Relaxed structures: Sc4Sb2PS

One point defect at a time was put into Sc4Sb2PS: Sb vacancy (site 1 of 2); Sc-on-Sb antisite (site 1 of 2). The perfect cell has 32 atoms. Its lattice was held, and the atoms relaxed.

A neutral Sb vacancy (site 1 of 2) in Sc4Sb2PS (P2/m), 32-atom cell, relaxed in r2SCAN:
{"group": "C2/m", "cell": {"a": 13.543, "b": 15.64, "c": 7.945, "beta": 124.68}, "sites": [["P", "8j", 0.2498, 0.1249, 0.4984], ["S", "2c", 0, 0, 0.5], ["S", "2d", 0, 0.5, 0.5], ["S", "4h", 0, 0.2474, 0.5], ["Sb", "2b", 0, 0.5, 0], ["Sb", "4g", 0, 0.247, 0], ["Sb", "8j", 0.2468, 0.1233, 0.9994], ["Sc", "4i", 0.2391, 0.5, 0.7167], ["Sc", "4i", 0.2406, 0, 0.717], ["Sc", "8j", 0.0102, 0.3748, 0.2749], ["Sc", "8j", 0.012, 0.1253, 0.2823], ["Sc", "8j", 0.2435, 0.2501, 0.723]]}

A neutral Sb vacancy (site 1 of 2) in Sc4Sb2PS (P2/m), 32-atom cell, relaxed in PBEsol:
{"group": "C2/m", "cell": {"a": 13.315, "b": 15.357, "c": 7.875, "beta": 124.37}, "sites": [["P", "8j", 0.2495, 0.1249, 0.4981], ["S", "2c", 0, 0, 0.5], ["S", "2d", 0, 0.5, 0.5], ["S", "4h", 0, 0.248, 0.5], ["Sb", "2b", 0, 0.5, 0], ["Sb", "4g", 0, 0.2474, 0], ["Sb", "8j", 0.2473, 0.1235, 0.9992], ["Sc", "4i", 0.2371, 0.5, 0.7147], ["Sc", "4i", 0.2384, 0, 0.7129], ["Sc", "8j", 0.0114, 0.375, 0.2797], ["Sc", "8j", 0.0118, 0.1261, 0.2854], ["Sc", "8j", 0.2422, 0.2504, 0.7197]]}

A neutral Sc-on-Sb antisite (site 1 of 2) in Sc4Sb2PS (P2/m), 32-atom cell, relaxed in r2SCAN:
{"group": "C2/m", "cell": {"a": 13.543, "b": 15.64, "c": 7.945, "beta": 124.68}, "sites": [["P", "8j", 0.2439, 0.3732, 0.4892], ["S", "2c", 0, 0, 0.5], ["S", "2d", 0, 0.5, 0.5], ["S", "4h", 0, 0.2548, 0.5], ["Sb", "2b", 0, 0.5, 0], ["Sb", "4g", 0, 0.2393, 0], ["Sb", "8j", 0.2365, 0.1191, 0.9983], ["Sc", "2a", 0, 0, 0], ["Sc", "4i", 0.2232, 0.5, 0.6847], ["Sc", "4i", 0.2434, 0, 0.7236], ["Sc", "8j", 0.005, 0.3731, 0.2655], ["Sc", "8j", 0.0212, 0.1308, 0.3141], ["Sc", "8j", 0.2439, 0.25, 0.7253]]}

A neutral Sc-on-Sb antisite (site 1 of 2) in Sc4Sb2PS (P2/m), 32-atom cell, relaxed in PBEsol:
{"group": "C2/m", "cell": {"a": 13.315, "b": 15.357, "c": 7.875, "beta": 124.37}, "sites": [["P", "8j", 0.2438, 0.3731, 0.4894], ["S", "2c", 0, 0, 0.5], ["S", "2d", 0, 0.5, 0.5], ["S", "4h", 0, 0.2555, 0.5], ["Sb", "2b", 0, 0.5, 0], ["Sb", "4g", 0, 0.2393, 0], ["Sb", "8j", 0.2355, 0.1187, 0.9977], ["Sc", "2a", 0, 0, 0], ["Sc", "4i", 0.223, 0.5, 0.6843], ["Sc", "4i", 0.2417, 0, 0.7196], ["Sc", "8j", 0.0053, 0.3738, 0.269], ["Sc", "8j", 0.0214, 0.1311, 0.3159], ["Sc", "8j", 0.2418, 0.2501, 0.722]]}
